Relaxed structures: CGe4Si7

One point defect at a time was put into CGe4Si7: Si vacancy (site 1 of 7); Si vacancy (site 3 of 7); Ge interstitial. The perfect cell has 36 atoms. Its lattice was held, and the atoms relaxed.

A neutral Si vacancy (site 1 of 7) in CGe4Si7 (Cm), 36-atom cell, relaxed in r2SCAN:
35
Lattice="-7.027 5.6244 0.0153 7.027 5.6244 -0.0153 2.5051 0 -8.6847" pbc="T T T"
Ge 6.603 3.712 -8.41
Ge 6.502 7.423 -8.395
Ge -0.361 5.588 -8.288
Si 3.33 9.425 -7.899
Si 3.328 1.848 -7.829
Si 3.491 5.568 -7.717
Si -3.734 5.611 -6.36
Si 3.365 7.574 -6.427
Si 3.401 3.646 -6.305
Ge -0.36 1.949 -5.889
Ge -0.273 5.59 -5.893
Ge -0.368 9.238 -5.921
Si 8.01 5.601 -5.491
Si 1.19 7.461 -5.385
Si 1.202 3.784 -5.253
C 4.868 3.183 -5.23
C -2.219 5.583 -5.036
C 4.769 7.83 -5.025
Si -2.259 7.325 -4.059
Si -2.326 3.925 -3.999
Si 4.223 6.42 -3.8
Si -5.743 5.671 -3.206
Si 1.865 7.256 -3.157
Si 1.644 3.93 -2.945
Si 2.653 9.442 -2.77
Si 2.722 1.858 -2.749
Ge 6.123 5.703 -2.251
Ge -0.626 3.783 -2.162
Ge -0.481 7.388 -2.244
Si -0.87 9.349 -0.872
Si -0.902 1.894 -0.716
Ge 2.727 5.494 -0.69
Si -0.763 5.624 -0.634
Ge -4.164 3.761 -0.401
Ge -4.171 7.413 -0.364

A neutral Si vacancy (site 1 of 7) in CGe4Si7 (Cm), 36-atom cell, relaxed in PBEsol:
35
Lattice="-7.0054 5.614 0.0187 7.0054 5.614 -0.0187 2.5018 0 -8.6592" pbc="T T T"
Ge 6.573 3.742 -8.393
Ge 6.48 7.405 -8.355
Ge -0.349 5.597 -8.251
Si 3.313 9.414 -7.871
Si 3.317 1.849 -7.799
Si 3.523 5.566 -7.709
Si 3.37 7.557 -6.398
Si 3.405 3.657 -6.279
Si -3.712 5.605 -6.321
Ge -0.365 1.949 -5.851
Ge -0.283 5.579 -5.854
Ge -0.358 9.205 -5.892
Si 7.996 5.589 -5.483
Si 1.205 7.431 -5.327
C 4.866 3.153 -5.224
Si 1.207 3.776 -5.225
C -2.21 5.561 -5.013
C 4.755 7.808 -5.004
Si -2.317 3.9 -3.985
Si -2.249 7.293 -4.049
Si 4.179 6.346 -3.83
Si -5.735 5.662 -3.181
Si 1.88 7.189 -3.083
Si 1.684 3.99 -2.928
Si 2.707 1.874 -2.773
Si 2.632 9.411 -2.779
Ge 6.076 5.69 -2.266
Ge -0.607 3.777 -2.163
Ge -0.483 7.372 -2.239
Si -0.872 9.337 -0.873
Ge 2.702 5.519 -0.804
Si -0.905 1.889 -0.714
Si -0.749 5.613 -0.62
Ge -4.159 3.765 -0.404
Ge -4.175 7.415 -0.378

A neutral Si vacancy (site 3 of 7) in CGe4Si7 (Cm), 36-atom cell, relaxed in r2SCAN:
35
Lattice="-7.027 5.6244 0.0153 7.027 5.6244 -0.0153 2.5051 0 -8.6847" pbc="T T T"
Ge 6.627 3.657 -8.291
Ge -0.361 5.624 -8.311
Ge 6.627 7.591 -8.291
Si 3.321 1.823 -7.879
Si 3.321 9.425 -7.879
Si 3.456 5.624 -7.653
Si -3.754 5.624 -6.354
Si 3.391 3.632 -6.337
Si 3.391 7.617 -6.337
Ge -0.414 2.041 -5.855
Ge -0.3 5.624 -5.914
Ge -0.414 9.207 -5.855
Si 7.957 5.624 -5.498
Si 1.173 3.77 -5.374
Si 1.173 7.479 -5.374
C 4.812 3.147 -5.231
C 4.812 8.102 -5.231
C -2.235 5.624 -5.046
Si -2.335 3.93 -4.046
Si -2.335 7.318 -4.046
Si -5.912 5.624 -3.191
Si 1.659 3.841 -3.13
Si 1.659 7.407 -3.13
Si 2.62 1.768 -2.778
Si 2.62 9.481 -2.778
Si 3.125 5.624 -2.593
Ge -0.601 3.822 -2.203
Ge 5.878 5.624 -2.217
Ge -0.601 7.426 -2.203
Si -0.892 1.897 -0.793
Si -0.892 9.351 -0.793
Si -0.737 5.624 -0.639
Ge -4.188 3.806 -0.396
Ge -4.188 7.443 -0.396
Ge 2.928 5.624 -0.249

A neutral Si vacancy (site 3 of 7) in CGe4Si7 (Cm), 36-atom cell, relaxed in PBEsol:
35
Lattice="-7.0054 5.614 0.0187 7.0054 5.614 -0.0187 2.5018 0 -8.6592" pbc="T T T"
Ge 6.615 3.644 -8.26
Ge -0.353 5.614 -8.278
Ge 6.615 7.584 -8.26
Si 3.308 1.817 -7.855
Si 3.308 9.411 -7.855
Si 3.452 5.614 -7.62
Si 3.386 3.623 -6.317
Si -3.732 5.614 -6.319
Si 3.386 7.605 -6.317
Ge -0.31 5.614 -5.882
Ge -0.411 2.038 -5.819
Ge -0.411 9.19 -5.819
Si 7.945 5.614 -5.501
Si 1.176 3.768 -5.353
Si 1.176 7.46 -5.353
C 4.798 3.147 -5.203
C 4.798 8.081 -5.203
C -2.223 5.614 -5.025
Si -2.324 3.929 -4.034
Si -2.324 7.299 -4.034
Si -5.922 5.614 -3.178
Si 1.67 3.848 -3.109
Si 1.67 7.38 -3.109
Si 2.607 1.754 -2.789
Si 2.607 9.474 -2.789
Si 3.165 5.614 -2.613
Ge -0.596 3.819 -2.2
Ge 5.822 5.614 -2.242
Ge -0.596 7.409 -2.2
Si -0.889 1.886 -0.802
Si -0.889 9.341 -0.802
Si -0.727 5.614 -0.626
Ge -4.185 3.801 -0.406
Ge -4.185 7.427 -0.406
Ge 2.916 5.614 -0.265

A neutral Ge interstitial in CGe4Si7 (Cm), 36-atom cell, relaxed in r2SCAN:
37
Lattice="-7.027 5.6244 0.0153 7.027 5.6244 -0.0153 2.5051 0 -8.6847" pbc="T T T"
Ge 6.656 3.601 -8.352
Ge -0.397 5.535 -8.39
Ge 6.6 7.446 -8.449
Si 3.309 1.826 -7.909
Si 3.397 9.393 -7.893
Si 3.42 5.632 -7.82
Si 3.095 3.735 -6.569
Si 3.384 7.563 -6.478
Si -3.696 5.646 -6.417
Ge -0.344 1.917 -6.035
Ge -0.329 5.631 -5.992
Ge -0.072 9.333 -5.977
Si 1.008 3.748 -5.492
Si 8.122 5.676 -5.531
Si 1.198 7.421 -5.492
C 4.821 7.891 -5.213
C -2.226 5.604 -5.09
Ge 4.786 3.662 -4.872
Si -2.311 3.929 -4.121
Si -2.355 7.105 -3.86
Si 4.546 6.971 -3.618
C 4.618 5.128 -3.5
Si 1.491 3.574 -3.268
Si -5.727 5.444 -3.248
Si 1.618 7.261 -3.248
Si 2.703 9.263 -2.86
Si 2.615 1.632 -2.713
Si 2.871 5.322 -2.671
Ge -0.661 3.688 -2.255
Ge 6.208 5.355 -2.2
Ge -0.575 7.285 -2.228
Si -0.887 1.745 -0.893
Si -0.818 9.151 -0.755
Si -0.772 5.521 -0.721
Ge -4.146 3.693 -0.49
Ge -4.177 7.406 -0.372
Ge 2.92 5.494 -0.342

A neutral Ge interstitial in CGe4Si7 (Cm), 36-atom cell, relaxed in PBEsol:
37
Lattice="-7.0054 5.614 0.0187 7.0054 5.614 -0.0187 2.5018 0 -8.6592" pbc="T T T"
Ge -0.393 5.516 -8.373
Ge 6.574 7.431 -8.432
Ge 6.644 3.579 -8.303
Si 3.28 1.831 -7.904
Si 3.4 9.388 -7.864
Si 3.418 5.639 -7.782
Si 3.081 3.733 -6.554
Si -3.677 5.653 -6.398
Si 3.394 7.565 -6.443
Ge -0.358 1.921 -6.012
Ge -0.335 5.636 -5.979
Ge -0.062 9.326 -5.926
Si 0.998 3.751 -5.482
Si 8.109 5.692 -5.525
Si 1.211 7.406 -5.477
C 4.816 7.891 -5.179
C -2.212 5.617 -5.09
Ge 4.763 3.675 -4.848
Si -2.287 3.95 -4.131
Si -2.342 7.097 -3.853
Si 4.517 6.994 -3.557
C 4.606 5.131 -3.479
Si 1.483 3.535 -3.266
Si -5.718 5.41 -3.238
Si 1.643 7.213 -3.239
Si 2.712 9.229 -2.887
Si 2.612 1.6 -2.709
Si 2.868 5.266 -2.66
Ge -0.664 3.692 -2.257
Ge 6.181 5.314 -2.194
Ge -0.555 7.267 -2.234
Si -0.903 1.735 -0.92
Si -0.761 5.514 -0.711
Si -0.811 9.108 -0.734
Ge -4.144 3.683 -0.516
Ge -4.174 7.391 -0.369
Ge 2.908 5.467 -0.337
